Relaxed structures: Ag3CuSe2

Biaxial strain was applied to Ag3CuSe2 in the (11-20) plane. Positive strain is tensile. Indices refer to the conventional cell of the ordered crystal (R32). The atoms and the rest of the lattice relaxed, so that the only stress is the imposed one.

Ag3CuSe2 (R32), relaxed in BEEF-vdW (VASP):
{"group": "R32", "cell": {"a": 7.434, "c": 8.535}, "sites": [["Ag", "9d", 0, 0.7007, 0], ["Cu", "3b", 0, 0, 0.5], ["Se", "6c", 0, 0, 0.2247]]}

Ag3CuSe2 (R32), relaxed in r2SCAN+SOC (our DFT code):
{"group": "R32", "cell": {"a": 7.269, "c": 8.341}, "sites": [["Ag", "9d", 0, 0.7026, 0], ["Cu", "3b", 0, 0, 0.5], ["Se", "6c", 0, 0, 0.2241]]}

Ag3CuSe2 (R32), relaxed in HSE03 (our DFT code):
{"group": "R32", "cell": {"a": 7.286, "c": 8.444}, "sites": [["Ag", "9d", 0, 0.707, 0], ["Cu", "3b", 0, 0, 0.5], ["Se", "6c", 0, 0, 0.2262]]}

Ag3CuSe2 (R32), relaxed in HSE06 (our DFT code):
{"group": "R32", "cell": {"a": 7.276, "c": 8.445}, "sites": [["Ag", "9d", 0, 0.7076, 0], ["Cu", "3b", 0, 0, 0.5], ["Se", "6c", 0, 0, 0.2265]]}

Ag3CuSe2 (R32), relaxed in vdW-DF-C09 (SIESTA):
{"group": "R32", "cell": {"a": 7.182, "c": 8.426}, "sites": [["Ag", "9d", 0, 0.7037, 0], ["Cu", "3b", 0, 0, 0.5], ["Se", "6c", 0, 0, 0.22]]}

Ag3CuSe2 (R32), -0.5% biaxial strain in the (11-20) plane, relaxed in r2SCAN (our DFT code):
{"group": "C2", "cell": {"a": 6.934, "b": 7.322, "c": 5.01, "beta": 93.52}, "sites": [["Ag", "2a", 0, 0.2965, 0], ["Ag", "4c", 0.1485, 0.8501, 0.703], ["Cu", "2b", 0, 0.501, 0.5], ["Se", "4c", 0.2236, 0.0011, 0.2232]]}

Ag3CuSe2 (R32), -0.5% biaxial strain in the (11-20) plane, relaxed in PBEsol (VASP):
{"group": "C2", "cell": {"a": 6.836, "b": 7.207, "c": 4.935, "beta": 93.36}, "sites": [["Ag", "2a", 0, 0.3003, 0], ["Ag", "4c", 0.1505, 0.8482, 0.6991], ["Cu", "2b", 0, 0.5011, 0.5], ["Se", "4c", 0.2183, 0.0012, 0.2179]]}

Ag3CuSe2 (R32), -0.5% biaxial strain in the (11-20) plane, relaxed in LDA (our DFT code):
{"group": "C2", "cell": {"a": 6.744, "b": 7.121, "c": 4.872, "beta": 93.47}, "sites": [["Ag", "2a", 0, 0.3024, 0], ["Ag", "4c", 0.1515, 0.8471, 0.6971], ["Cu", "2b", 0, 0.501, 0.5], ["Se", "4c", 0.2169, 0.0012, 0.2165]]}

Ag3CuSe2 (R32), -0.5% biaxial strain in the (11-20) plane, relaxed in BEEF-vdW (VASP):
{"group": "C2", "cell": {"a": 7.092, "b": 7.481, "c": 5.124, "beta": 93.49}, "sites": [["Ag", "2a", 0, 0.2983, 0], ["Ag", "4c", 0.1496, 0.8493, 0.7009], ["Cu", "2b", 0, 0.501, 0.5], ["Se", "4c", 0.224, 0.001, 0.2236]]}

Ag3CuSe2 (R32), -0.5% biaxial strain in the (11-20) plane, relaxed in r2SCAN+SOC (our DFT code):
{"group": "C2", "cell": {"a": 6.932, "b": 7.321, "c": 5.009, "beta": 93.52}, "sites": [["Ag", "2a", 0, 0.2968, 0], ["Ag", "4c", 0.1487, 0.85, 0.7027], ["Cu", "2b", 0, 0.5011, 0.5], ["Se", "4c", 0.2235, 0.0011, 0.223]]}

Ag3CuSe2 (R32), -0.5% biaxial strain in the (11-20) plane, relaxed in HSE03 (our DFT code):
{"group": "C2", "cell": {"a": 6.991, "b": 7.336, "c": 5.036, "beta": 93.0}, "sites": [["Ag", "2a", 0, 0.2924, 0], ["Ag", "4c", 0.1466, 0.8522, 0.7069], ["Cu", "2b", 0, 0.5011, 0.5], ["Se", "4c", 0.2254, 0.001, 0.2249]]}

Ag3CuSe2 (R32), -0.5% biaxial strain in the (11-20) plane, relaxed in HSE06 (our DFT code):
{"group": "C2", "cell": {"a": 6.988, "b": 7.326, "c": 5.031, "beta": 92.92}, "sites": [["Ag", "2a", 0, 0.2918, 0], ["Ag", "4c", 0.1463, 0.8526, 0.7076], ["Cu", "2b", 0, 0.5011, 0.5], ["Se", "4c", 0.2258, 0.001, 0.2252]]}

Ag3CuSe2 (R32), -0.5% biaxial strain in the (11-20) plane, relaxed in vdW-DF-C09 (SIESTA):
{"group": "C2", "cell": {"a": 6.946, "b": 7.248, "c": 4.983, "beta": 92.34}, "sites": [["Ag", "2a", 0, 0.2962, 0], ["Ag", "4c", 0.1484, 0.8499, 0.7031], ["Cu", "2b", 0, 0.5014, 0.5], ["Se", "4c", 0.2193, 0.0013, 0.2187]]}

Ag3CuSe2 (R32), -1% biaxial strain in the (11-20) plane, relaxed in r2SCAN (our DFT code):
{"group": "C2", "cell": {"a": 6.899, "b": 7.373, "c": 4.985, "beta": 93.52}, "sites": [["Ag", "2a", 0, 0.296, 0], ["Ag", "4c", 0.1485, 0.8487, 0.7031], ["Cu", "2b", 0, 0.5021, 0.5], ["Se", "4c", 0.2229, 0.0023, 0.2221]]}

Ag3CuSe2 (R32), -1% biaxial strain in the (11-20) plane, relaxed in PBEsol (VASP):
{"group": "C2", "cell": {"a": 6.801, "b": 7.259, "c": 4.91, "beta": 93.36}, "sites": [["Ag", "2a", 0, 0.2997, 0], ["Ag", "4c", 0.1505, 0.8468, 0.6993], ["Cu", "2b", 0, 0.5021, 0.5], ["Se", "4c", 0.2177, 0.0023, 0.2168]]}

Ag3CuSe2 (R32), -1% biaxial strain in the (11-20) plane, relaxed in LDA (our DFT code):
{"group": "C2", "cell": {"a": 6.71, "b": 7.173, "c": 4.847, "beta": 93.47}, "sites": [["Ag", "2a", 0, 0.3016, 0], ["Ag", "4c", 0.1514, 0.8458, 0.6973], ["Cu", "2b", 0, 0.5019, 0.5], ["Se", "4c", 0.2164, 0.0024, 0.2155]]}

Ag3CuSe2 (R32), -1% biaxial strain in the (11-20) plane, relaxed in BEEF-vdW (VASP):
{"group": "C2", "cell": {"a": 7.056, "b": 7.529, "c": 5.098, "beta": 93.49}, "sites": [["Ag", "2a", 0, 0.2974, 0], ["Ag", "4c", 0.1495, 0.8483, 0.7012], ["Cu", "2b", 0, 0.5021, 0.5], ["Se", "4c", 0.2234, 0.002, 0.2225]]}

Ag3CuSe2 (R32), -1% biaxial strain in the (11-20) plane, relaxed in r2SCAN+SOC (our DFT code):
{"group": "C2", "cell": {"a": 6.897, "b": 7.372, "c": 4.984, "beta": 93.52}, "sites": [["Ag", "2a", 0, 0.2962, 0], ["Ag", "4c", 0.1487, 0.8486, 0.7027], ["Cu", "2b", 0, 0.5021, 0.5], ["Se", "4c", 0.2228, 0.0023, 0.2219]]}

Ag3CuSe2 (R32), -1% biaxial strain in the (11-20) plane, relaxed in HSE03 (our DFT code):
{"group": "C2", "cell": {"a": 6.956, "b": 7.383, "c": 5.01, "beta": 93.0}, "sites": [["Ag", "2a", 0, 0.2918, 0], ["Ag", "4c", 0.1466, 0.8511, 0.707], ["Cu", "2b", 0, 0.5022, 0.5], ["Se", "4c", 0.2248, 0.0019, 0.2237]]}

Ag3CuSe2 (R32), -1% biaxial strain in the (11-20) plane, relaxed in HSE06 (our DFT code):
{"group": "C2", "cell": {"a": 6.953, "b": 7.374, "c": 5.006, "beta": 92.92}, "sites": [["Ag", "2a", 0, 0.2912, 0], ["Ag", "4c", 0.1463, 0.8514, 0.7077], ["Cu", "2b", 0, 0.5022, 0.5], ["Se", "4c", 0.2251, 0.0019, 0.224]]}

Ag3CuSe2 (R32), -1% biaxial strain in the (11-20) plane, relaxed in vdW-DF-C09 (SIESTA):
{"group": "C2", "cell": {"a": 6.911, "b": 7.309, "c": 4.958, "beta": 92.34}, "sites": [["Ag", "2a", 0, 0.2959, 0], ["Ag", "4c", 0.1487, 0.8482, 0.7025], ["Cu", "2b", 0, 0.5028, 0.5], ["Se", "4c", 0.2188, 0.0025, 0.2174]]}

Ag3CuSe2 (R32), -1.5% biaxial strain in the (11-20) plane, relaxed in r2SCAN (our DFT code):
{"group": "C2", "cell": {"a": 6.864, "b": 7.423, "c": 4.96, "beta": 93.52}, "sites": [["Ag", "2a", 0, 0.2954, 0], ["Ag", "4c", 0.1484, 0.8474, 0.7033], ["Cu", "2b", 0, 0.5031, 0.5], ["Se", "4c", 0.2223, 0.0034, 0.2211]]}

Ag3CuSe2 (R32), -1.5% biaxial strain in the (11-20) plane, relaxed in PBEsol (VASP):
{"group": "C2", "cell": {"a": 6.767, "b": 7.311, "c": 4.885, "beta": 93.36}, "sites": [["Ag", "2a", 0, 0.2989, 0], ["Ag", "4c", 0.1504, 0.8456, 0.6994], ["Cu", "2b", 0, 0.5032, 0.5], ["Se", "4c", 0.2172, 0.0034, 0.2158]]}

Ag3CuSe2 (R32), -1.5% biaxial strain in the (11-20) plane, relaxed in LDA (our DFT code):
{"group": "C2", "cell": {"a": 6.676, "b": 7.225, "c": 4.823, "beta": 93.47}, "sites": [["Ag", "2a", 0, 0.3009, 0], ["Ag", "4c", 0.1513, 0.8446, 0.6975], ["Cu", "2b", 0, 0.5029, 0.5], ["Se", "4c", 0.2159, 0.0035, 0.2146]]}

Ag3CuSe2 (R32), -1.5% biaxial strain in the (11-20) plane, relaxed in BEEF-vdW (VASP):
{"group": "C2", "cell": {"a": 7.021, "b": 7.578, "c": 5.072, "beta": 93.49}, "sites": [["Ag", "2a", 0, 0.2964, 0], ["Ag", "4c", 0.1493, 0.8472, 0.7017], ["Cu", "2b", 0, 0.5031, 0.5], ["Se", "4c", 0.2227, 0.003, 0.2214]]}

Ag3CuSe2 (R32), -1.5% biaxial strain in the (11-20) plane, relaxed in r2SCAN+SOC (our DFT code):
{"group": "C2", "cell": {"a": 6.862, "b": 7.423, "c": 4.959, "beta": 93.52}, "sites": [["Ag", "2a", 0, 0.2955, 0], ["Ag", "4c", 0.1486, 0.8473, 0.7029], ["Cu", "2b", 0, 0.5031, 0.5], ["Se", "4c", 0.2222, 0.0034, 0.2208]]}

Ag3CuSe2 (R32), -1.5% biaxial strain in the (11-20) plane, relaxed in HSE03 (our DFT code):
{"group": "C2", "cell": {"a": 6.921, "b": 7.431, "c": 4.985, "beta": 93.0}, "sites": [["Ag", "2a", 0, 0.2912, 0], ["Ag", "4c", 0.1466, 0.8499, 0.7071], ["Cu", "2b", 0, 0.5032, 0.5], ["Se", "4c", 0.2242, 0.0029, 0.2225]]}

Ag3CuSe2 (R32), -1.5% biaxial strain in the (11-20) plane, relaxed in HSE06 (our DFT code):
{"group": "C2", "cell": {"a": 6.918, "b": 7.422, "c": 4.98, "beta": 92.92}, "sites": [["Ag", "2a", 0, 0.2907, 0], ["Ag", "4c", 0.1464, 0.8502, 0.7077], ["Cu", "2b", 0, 0.5032, 0.5], ["Se", "4c", 0.2245, 0.0029, 0.2228]]}

Ag3CuSe2 (R32), -1.5% biaxial strain in the (11-20) plane, relaxed in vdW-DF-C09 (SIESTA):
{"group": "C2", "cell": {"a": 6.876, "b": 7.372, "c": 4.933, "beta": 92.34}, "sites": [["Ag", "2a", 0, 0.2956, 0], ["Ag", "4c", 0.1489, 0.8465, 0.7019], ["Cu", "2b", 0, 0.5039, 0.5], ["Se", "4c", 0.2183, 0.0037, 0.216]]}

Ag3CuSe2 (R32), -1.5% biaxial strain in the (11-20) plane, other dimensions held, relaxed in r2SCAN (our DFT code):
{"group": "C2", "cell": {"a": 6.864, "b": 7.271, "c": 4.96, "beta": 93.52}, "sites": [["Ag", "2a", 0, 0.2953, 0], ["Ag", "4c", 0.148, 0.8503, 0.704], ["Cu", "2b", 0, 0.5012, 0.5], ["Se", "4c", 0.2222, 0.0015, 0.2216]]}

Ag3CuSe2 (R32), -1.5% biaxial strain in the (11-20) plane, other dimensions held, relaxed in PBEsol (VASP):
{"group": "C2", "cell": {"a": 6.767, "b": 7.155, "c": 4.885, "beta": 93.36}, "sites": [["Ag", "2a", 0, 0.299, 0], ["Ag", "4c", 0.1499, 0.8483, 0.7003], ["Cu", "2b", 0, 0.5015, 0.5], ["Se", "4c", 0.217, 0.0014, 0.2164]]}

Ag3CuSe2 (R32), -1.5% biaxial strain in the (11-20) plane, other dimensions held, relaxed in LDA (our DFT code):
{"group": "C2", "cell": {"a": 6.676, "b": 7.068, "c": 4.823, "beta": 93.47}, "sites": [["Ag", "2a", 0, 0.301, 0], ["Ag", "4c", 0.1508, 0.8474, 0.6984], ["Cu", "2b", 0, 0.5011, 0.5], ["Se", "4c", 0.2157, 0.0015, 0.2152]]}

Ag3CuSe2 (R32), -1.5% biaxial strain in the (11-20) plane, other dimensions held, relaxed in BEEF-vdW (VASP):
{"group": "C2", "cell": {"a": 7.021, "b": 7.434, "c": 5.072, "beta": 93.49}, "sites": [["Ag", "2a", 0, 0.2963, 0], ["Ag", "4c", 0.1486, 0.8497, 0.7029], ["Cu", "2b", 0, 0.5014, 0.5], ["Se", "4c", 0.2225, 0.0014, 0.2219]]}

Ag3CuSe2 (R32), -1.5% biaxial strain in the (11-20) plane, other dimensions held, relaxed in r2SCAN+SOC (our DFT code):
{"group": "C2", "cell": {"a": 6.862, "b": 7.269, "c": 4.959, "beta": 93.52}, "sites": [["Ag", "2a", 0, 0.2954, 0], ["Ag", "4c", 0.1481, 0.8501, 0.7039], ["Cu", "2b", 0, 0.5013, 0.5], ["Se", "4c", 0.222, 0.0015, 0.2215]]}

Ag3CuSe2 (R32), -1.5% biaxial strain in the (11-20) plane, other dimensions held, relaxed in HSE03 (our DFT code):
{"group": "C2", "cell": {"a": 6.921, "b": 7.286, "c": 4.985, "beta": 93.0}, "sites": [["Ag", "2a", 0, 0.2913, 0], ["Ag", "4c", 0.1461, 0.8523, 0.7079], ["Cu", "2b", 0, 0.5014, 0.5], ["Se", "4c", 0.224, 0.0013, 0.2233]]}

Ag3CuSe2 (R32), -1.5% biaxial strain in the (11-20) plane, other dimensions held, relaxed in HSE06 (our DFT code):
{"group": "C2", "cell": {"a": 6.918, "b": 7.276, "c": 4.98, "beta": 92.92}, "sites": [["Ag", "2a", 0, 0.2908, 0], ["Ag", "4c", 0.1458, 0.8526, 0.7085], ["Cu", "2b", 0, 0.5014, 0.5], ["Se", "4c", 0.2243, 0.0013, 0.2237]]}

Ag3CuSe2 (R32), -1.5% biaxial strain in the (11-20) plane, other dimensions held, relaxed in vdW-DF-C09 (SIESTA):
{"group": "C2", "cell": {"a": 6.876, "b": 7.182, "c": 4.933, "beta": 92.34}, "sites": [["Ag", "2a", 0, 0.2957, 0], ["Ag", "4c", 0.1481, 0.85, 0.7035], ["Cu", "2b", 0, 0.5013, 0.5], ["Se", "4c", 0.2182, 0.0015, 0.2174]]}
